Relaxed structures: Ag2PdSn

Films of Ag2PdSn with (100) faces were cut to different thicknesses. Each has the bulk's composition, and bare surfaces. Indices refer to the conventional cell of the ordered crystal (Pmmn). The in-plane lattice was held at the bulk's, and all atoms relaxed.

Ag2PdSn (Pmmn), relaxed in r2SCAN (VASP):
{"group": "Pmmn", "origin": 2, "cell": {"a": 4.73, "b": 5.687, "c": 5.272}, "sites": [["Ag", "4e", 0.25, 0.5008, 0.1467], ["Pd", "2b", 0.25, 0.75, 0.6423], ["Sn", "2a", 0.25, 0.25, 0.6445]]}

The (100) surface of Ag2PdSn (Pmmn), 4.7 Å film, relaxed in r2SCAN (VASP):
8
Lattice="5.686 0 0 0 5.2729 0 0 0 15.3386" pbc="T T F"
Ag 1.392 0.726 6.429
Ag 4.294 0.726 6.429
Sn 2.843 3.485 6.36
Pd 0 3.273 6.793
Pd 2.843 2 8.545
Ag 1.451 4.547 8.91
Ag 4.235 4.547 8.91
Sn 0 1.788 8.979

The (100) surface of Ag2PdSn (Pmmn), 4.7 Å film, relaxed in PBEsol (VASP):
8
Lattice="5.64 0 0 0 5.2073 0 0 0 15.3386" pbc="T T F"
Ag 1.38 0.728 6.443
Ag 4.26 0.728 6.443
Sn 2.82 3.439 6.397
Pd 0 3.271 6.767
Pd 2.82 1.937 8.571
Sn 0 1.768 8.942
Ag 1.44 4.48 8.896
Ag 4.2 4.48 8.896

The (100) surface of Ag2PdSn (Pmmn), 7.0 Å film, relaxed in r2SCAN (VASP):
12
Lattice="5.686 0 0 0 5.2729 0 0 0 17.6771" pbc="T T F"
Ag 1.413 0.763 6.433
Ag 4.273 0.763 6.433
Sn 2.843 3.412 6.393
Pd 0 3.386 6.61
Sn 0 1.854 8.839
Pd 2.843 1.934 8.839
Ag 1.453 4.509 8.839
Ag 4.233 4.509 8.839
Pd 0 3.386 11.067
Ag 1.413 0.763 11.245
Ag 4.273 0.763 11.245
Sn 2.843 3.412 11.284

The (100) surface of Ag2PdSn (Pmmn), 7.0 Å film, relaxed in PBEsol (VASP):
12
Lattice="5.64 0 0 0 5.2073 0 0 0 17.6771" pbc="T T F"
Sn 2.82 3.372 6.427
Ag 1.398 0.761 6.462
Ag 4.242 0.761 6.462
Pd 0 3.36 6.618
Sn 0 1.822 8.839
Pd 2.82 1.878 8.839
Ag 1.44 4.44 8.839
Ag 4.2 4.44 8.839
Pd 0 3.36 11.06
Ag 1.398 0.761 11.215
Ag 4.242 0.761 11.215
Sn 2.82 3.372 11.25

The (100) surface of Ag2PdSn (Pmmn), 9.4 Å film, relaxed in r2SCAN (VASP):
16
Lattice="5.686 0 0 0 5.2729 0 0 0 20.0157" pbc="T T F"
Sn 2.843 3.394 6.314
Ag 1.41 0.721 6.408
Ag 4.276 0.721 6.408
Pd 0 3.328 6.625
Pd 2.843 1.908 8.734
Ag 1.437 4.505 8.829
Ag 4.249 4.505 8.829
Sn 0 1.886 8.863
Ag 1.406 0.768 11.187
Ag 4.28 0.768 11.187
Sn 2.843 3.387 11.153
Pd 0 3.365 11.282
Pd 2.843 1.945 13.391
Ag 1.433 4.552 13.608
Ag 4.253 4.552 13.608
Sn 0 1.879 13.702

The (100) surface of Ag2PdSn (Pmmn), 9.4 Å film, relaxed in PBEsol (VASP):
16
Lattice="5.64 0 0 0 5.2073 0 0 0 20.0157" pbc="T T F"
Sn 2.82 3.358 6.367
Ag 1.397 0.726 6.456
Ag 4.243 0.726 6.456
Pd 0 3.313 6.645
Pd 2.82 1.86 8.766
Ag 1.426 4.438 8.845
Ag 4.214 4.438 8.845
Sn 0 1.852 8.866
Sn 2.82 3.355 11.15
Ag 1.394 0.77 11.171
Ag 4.246 0.77 11.171
Pd 0 3.347 11.25
Pd 2.82 1.894 13.37
Sn 0 1.849 13.648
Ag 1.423 4.481 13.56
Ag 4.217 4.481 13.56
